Crystal record: BaPtGa3 (I4mm)

The starting structure is a calculated one from the Alexandria database (agm005726516).

The geometry is from r2SCAN (our DFT code, 500 eV cutoff) under symmetry constraints. Values from PBEsol (our DFT code) follow a separate relaxation.

Computing times, on virtual CPUs of a shared AMD EPYC server
Method | k-points | One run
r2SCAN (our DFT code) | 8×8×8 | 86 s on 1 CPU
PBEsol (our DFT code) | 8×8×8 | 49 s on 1 CPU
r2SCAN+SOC (our DFT code) | 8×8×8 | 2.7 min on 6 CPUs
HSE06 (our DFT code) | 7×7×7 | 77 s on 4 CPUs
HSE12s (our DFT code) | 7×7×7 | 76 s on 4 CPUs
One run is the wall time to compute the 5-atom cell from scratch, at fixed geometry with those k-points, plus any analysis of its bands, orbitals and charges, which differs between methods.

The plasma energy is the unscreened one, from the bands' slopes on the Fermi surface, which was sampled on a fine grid of its own, and not on the k-mesh. It is not the plasmon's energy, which is shifted by transitions between bands. Among metals that have been measured, Drude fits to optical data mostly come within 10% of such values for simple and noble metals. They are up to about 40% lower for transition metals and their compounds, and lower still for strongly correlated ones. The mean over directions is a root mean square. Spin-orbit coupling can matter with Pt: in tests on metals with 5d elements, it lowered the plasma energy by 5% typically and 17% at most. The resistivity is only the part that phonons cause in a perfect, ordered crystal, by the Boltzmann equation with harmonic phonons and no thermal expansion. In tests, half of 74 compounds measured 1.1 to 2 times r2SCAN's value, or 1.2 to 2.1 times PBEsol's, in part from their defects. A quarter measured more, carbides often several times as much, and a few about a third less than was computed. Spin-orbit coupling is left out, and can matter with Pt: in tests with Ta, W, Re, Ir and Pt, leaving it out put the resistivity 4 to 36% low. The mean over directions is the inverse of the mean conductivity, and is near a polycrystal's value.

data_BaPtGa3
_symmetry_space_group_name_H-M 'I4mm'
_symmetry_Int_Tables_number 107
_cell_length_a 4.522
_cell_length_b 4.522
_cell_length_c 10.679
_cell_angle_alpha 90
_cell_angle_beta 90
_cell_angle_gamma 90
loop_
_atom_site_label
_atom_site_fract_x
_atom_site_fract_y
_atom_site_fract_z
Ga1 0 0 0.3943
Ga2 0 0.5 0.2488
Ba1 0 0 0.9996
Pt1 0 0 0.6348

Formation energy (eV/atom): r2SCAN gives −0.707, PBEsol gives −0.662
Volume per atom (Å³): r2SCAN gives 21.84, PBEsol gives 21.26
Resistivity from phonons at 300 K (mean over directions), in μΩ cm: r2SCAN gives 25.0, PBEsol gives 25.7
Drude plasma energy (mean over directions), in eV: r2SCAN gives 5.10, PBEsol gives 5.03

It has no band gap in r2SCAN. It has none in HSE06 or HSE12s either. VdW-DF2 in the program VASP disagrees on the volume per atom, giving 25.19 Å³.

At 0 K, r2SCAN finds no imaginary vibration in a supercell of 135 atoms.